Relaxed structures: BaS

In BaS, a fraction x of the Ba atoms was replaced by Sr. Every composition used one cell of 16 atoms with 8 of these sites, and the atoms and the lattice relaxed.

Ba7SrS8 (P-6m2), relaxed in PBEsol (VASP):
{"group": "P-6m2", "cell": {"a": 8.622, "c": 7.599}, "sites": [["Ba", "1a", 0, 0, 0], ["Ba", "3j", 0.0018, 0.5009, 0], ["Ba", "3k", 0.3352, 0.1676, 0.5], ["S", "2i", "2/3", "1/3", 0.2486], ["S", "6n", 0.1695, 0.339, 0.2538], ["Sr", "1d", "1/3", "2/3", 0.5]]}

Ba7SrS8 (P-6m2), relaxed in r2SCAN (VASP):
{"group": "P-6m2", "cell": {"a": 8.749, "c": 7.72}, "sites": [["Ba", "1a", 0, 0, 0], ["Ba", "3j", 0.0018, 0.5009, 0], ["Ba", "3k", 0.3352, 0.1676, 0.5], ["S", "2i", "2/3", "1/3", 0.2487], ["S", "6n", 0.1696, 0.3393, 0.2539], ["Sr", "1d", "1/3", "2/3", 0.5]]}

Ba3Sr5S8 (Amm2), relaxed in PBEsol (VASP):
{"group": "Amm2", "cell": {"a": 7.425, "b": 8.408, "c": 14.569}, "sites": [["Ba", "2a", 0, 0, 0.6659], ["Ba", "2b", 0.5, 0, 0.3325], ["Ba", "2b", 0.5, 0, 0.8333], ["S", "4c", 0.2462, 0, 0.0028], ["S", "4c", 0.2514, 0, 0.5001], ["S", "8f", 0.2461, 0.2455, 0.2485], ["Sr", "2a", 0, 0, 0.1667], ["Sr", "4d", 0, 0.2484, 0.4171], ["Sr", "4e", 0.5, 0.2485, 0.0839]]}

Ba3Sr5S8 (Amm2), relaxed in r2SCAN (VASP):
{"group": "Amm2", "cell": {"a": 7.531, "b": 8.52, "c": 14.763}, "sites": [["Ba", "2a", 0, 0, 0.3326], ["Ba", "2a", 0, 0, 0.8333], ["Ba", "2b", 0.5, 0, 0.6659], ["S", "4c", 0.2487, 0, 0.5001], ["S", "4c", 0.2538, 0, 0.0029], ["S", "8f", 0.254, 0.2452, 0.2484], ["Sr", "2b", 0.5, 0, 0.1666], ["Sr", "4d", 0, 0.2484, 0.0839], ["Sr", "4e", 0.5, 0.2483, 0.4171]]}

BaSr3S4 (P63/mmc), relaxed in PBEsol (VASP):
{"group": "P6_3/mmc", "cell": {"a": 8.355, "c": 7.382}, "sites": [["Ba", "2c", "1/3", "2/3", 0.25], ["S", "2a", 0, 0, 0], ["S", "6g", 0, 0.5, 0], ["Sr", "6h", 0.1667, 0.3334, 0.75]]}

BaSr3S4 (P63/mmc), relaxed in r2SCAN (VASP):
{"group": "P6_3/mmc", "cell": {"a": 8.463, "c": 7.483}, "sites": [["Ba", "2c", "1/3", "2/3", 0.25], ["S", "2a", 0, 0, 0], ["S", "6g", 0, 0.5, 0], ["Sr", "6h", 0.1667, 0.3335, 0.75]]}

SrS (P63/mmc), relaxed in HSE06 (VASP):
{"group": "P6_3/mmc", "cell": {"a": 4.16, "c": 7.348}, "sites": [["S", "2a", 0, 0, 0], ["Sr", "2d", "1/3", "2/3", 0.75]]}

SrS (P63/mmc), relaxed in PBEsol (VASP):
{"group": "P6_3/mmc", "cell": {"a": 4.114, "c": 7.278}, "sites": [["S", "2a", 0, 0, 0], ["Sr", "2c", "1/3", "2/3", 0.25]]}

SrS (P63/mmc), relaxed in r2SCAN (VASP):
{"group": "P6_3/mmc", "cell": {"a": 4.164, "c": 7.372}, "sites": [["S", "2a", 0, 0, 0], ["Sr", "2d", "1/3", "2/3", 0.75]]}
